Relaxed structures: Sc3Cu2Si4

In Sc3Cu2Si4, every Cu atom was replaced by Ni, Zn, Ag or Au. Each began in the structure of Sc3Cu2Si4, and the atoms and the lattice relaxed within its symmetry.

Sc3Cu2Si4 (C2/m), relaxed in PBEsol (GPAW):
{"group": "C2/m", "cell": {"a": 9.755, "b": 3.974, "c": 7.646, "beta": 109.04}, "sites": [["Cu", "4i", 0.1714, 0.5, 0.3409], ["Sc", "2a", 0, 0, 0], ["Sc", "4i", 0.1345, 0.5, 0.6892], ["Si", "4i", 0.079, 0, 0.406], ["Si", "4i", 0.2166, 0.5, 0.063]]}

Sc3Ni2Si4 (C2/m), relaxed in PBEsol (GPAW):
{"group": "C2/m", "cell": {"a": 9.809, "b": 3.897, "c": 7.488, "beta": 107.32}, "sites": [["Ni", "4i", 0.1886, 0.5, 0.3638], ["Sc", "2a", 0, 0, 0], ["Sc", "4i", 0.124, 0.5, 0.6936], ["Si", "4i", 0.0859, 0, 0.4053], ["Si", "4i", 0.2154, 0.5, 0.0737]]}

Sc3Zn2Si4 (C2/m), relaxed in PBEsol (GPAW):
{"group": "C2/m", "cell": {"a": 10.14, "b": 3.92, "c": 7.944, "beta": 111.47}, "sites": [["Sc", "2a", 0, 0, 0], ["Sc", "4i", 0.1255, 0.5, 0.6941], ["Si", "4i", 0.0776, 0, 0.4119], ["Si", "4i", 0.2174, 0.5, 0.0584], ["Zn", "4i", 0.172, 0.5, 0.3304]]}

Sc3Ag2Si4 (C2/m), relaxed in PBEsol (GPAW):
{"group": "C2/m", "cell": {"a": 10.284, "b": 4.057, "c": 7.9, "beta": 111.02}, "sites": [["Ag", "4i", 0.1736, 0.5, 0.3404], ["Sc", "2a", 0, 0, 0], ["Sc", "4i", 0.1306, 0.5, 0.6934], ["Si", "4i", 0.0654, 0, 0.4037], ["Si", "4i", 0.2173, 0.5, 0.0555]]}

Sc3Au2Si4 (C2/m), relaxed in PBEsol (GPAW):
{"group": "C2/m", "cell": {"a": 10.0, "b": 4.127, "c": 7.949, "beta": 111.06}, "sites": [["Au", "4i", 0.1527, 0.5, 0.3133], ["Sc", "2a", 0, 0, 0], ["Sc", "4i", 0.1388, 0.5, 0.6904], ["Si", "4i", 0.077, 0, 0.4168], ["Si", "4i", 0.2268, 0.5, 0.0556]]}

Sc3Ag2Si4 (C2/m), held on the lattice of Sc3Cu2Si4, relaxed in r2SCAN (VASP):
{"group": "C2/m", "cell": {"a": 9.892, "b": 3.97, "c": 7.67, "beta": 107.93}, "sites": [["Ag", "4i", 0.1787, 0.5, 0.3461], ["Sc", "2a", 0, 0, 0], ["Sc", "4i", 0.1286, 0.5, 0.6963], ["Si", "4i", 0.0648, 0, 0.3996], ["Si", "4i", 0.2173, 0.5, 0.0553]]}

Sc3Ag2Si4 (C2/m), held on the lattice of Sc3Cu2Si4, relaxed in PBEsol (GPAW):
{"group": "C2/m", "cell": {"a": 9.756, "b": 3.974, "c": 7.645, "beta": 109.04}, "sites": [["Ag", "4i", 0.1751, 0.5, 0.3422], ["Sc", "2a", 0, 0, 0], ["Sc", "4i", 0.1318, 0.5, 0.6947], ["Si", "4i", 0.0641, 0, 0.3983], ["Si", "4i", 0.2174, 0.5, 0.0551]]}
